TaNbSi4 (Cm)

The starting structure is that of TaAs2 (C2/m), with half of the Ta replaced by Nb and As replaced by Si in one ordered arrangement.

Method
Our DFT code relaxed the cell in r2SCAN, with our DFT code's soft PAW datasets, plane waves to 500 eV, Gaussian smearing of 0.1 eV. A copy was also relaxed with PBEsol (our DFT code).

Computing times, on virtual CPUs of a shared AMD EPYC server
Method | k-points | One run
r2SCAN (our DFT code) | 14×14×5 | 2.1 min on 1 CPU
r2SCAN (VASP) | 14×14×5 | not given
PBEsol (our DFT code) | 14×14×5 | 76 s on 1 CPU
rMS-RPBEl (VASP) | 14×14×5 | not given
MS2 (VASP) | 14×14×5 | not given
HISS (our DFT code) | 11×11×4 | 86 s on 4 CPUs
HSE06 (our DFT code) | 11×11×4 | 2.3 min on 4 CPUs
PBEsol+DMFT (w2dynamics) | 14×14×14 | not given
One run is the wall time to compute the 6-atom cell from scratch, at fixed geometry with those k-points, plus any analysis of its bands, orbitals and charges, which differs between methods. DMFT's k-points and times are for primitive cells, which can have fewer atoms, and one run covers its bands and all the iterations of its loop.

The plasma energy is the unscreened one, from the bands' slopes on the Fermi surface, which was sampled on a fine grid of its own, and not on the k-mesh. It is not the plasmon's energy, which is shifted by transitions between bands. Among metals that have been measured, Drude fits to optical data mostly come within 10% of such values for simple and noble metals. They are up to about 40% lower for transition metals and their compounds, and lower still for strongly correlated ones. The mean over directions is a root mean square. Spin-orbit coupling can matter with Ta: in tests on metals with 5d elements, it lowered the plasma energy by 5% typically and 17% at most. The product ρλ of resistivity and mean free path follows from the Fermi surface alone, which was sampled on a fine grid of its own, and not on the k-mesh. It assumes one mean free path λ for all electrons, and gives neither ρ nor λ by itself. The smaller it is, the less resistivity a thin film's or wire's surfaces add. As a guide to real films it is rough: among metals that have been measured, fits to resistivity against thickness match it for some, and are larger for most, at times tenfold. The mean over directions is a harmonic one. Spin-orbit coupling can matter with Ta: in tests on W and Pt, it raised ρλ by 10 to 25%.

Structure
data_TaNbSi4
_symmetry_space_group_name_H-M 'Cm'
_symmetry_Int_Tables_number 8
_cell_length_a 9.428
_cell_length_b 2.787
_cell_length_c 8.208
_cell_angle_alpha 90
_cell_angle_beta 115.32
_cell_angle_gamma 90
loop_
_atom_site_label
_atom_site_fract_x
_atom_site_fract_y
_atom_site_fract_z
Si1 0.8579 0 0.467
Si2 0.1446 0 0.5352
Si3 0.3711 0 0.0987
Si4 0.6258 0 0.8974
Nb1 0.1405 0 0.1961
Ta1 0.8602 0 0.8056

Properties
Property | r2SCAN | PBEsol
Formation energy (eV/atom) | −0.037 | −0.162
Volume per atom (Å³) | 16.25 | 15.86
Drude plasma energy (mean over directions), in eV | 4.44 | 4.43
Resistivity times mean free path, ρλ (mean over directions), in 10⁻¹⁶ Ω m² | 12.9 | 12.6

It has no band gap in r2SCAN, and the states at the Fermi level are mainly Si p, Nb d and Ta d. It has none in HISS or HSE06 either. Dynamical mean-field theory (PBEsol+DMFT in w2dynamics; U = 3 eV and J = 0.48 eV on Nb d) describes the paramagnet at 600 K. Such results depend on U and J. The paramagnet is a Fermi liquid. It has a mass enhancement of 1.0 and no large unscreened d moment.

Stability
At 0 K, PBEsol finds it unstable against strain.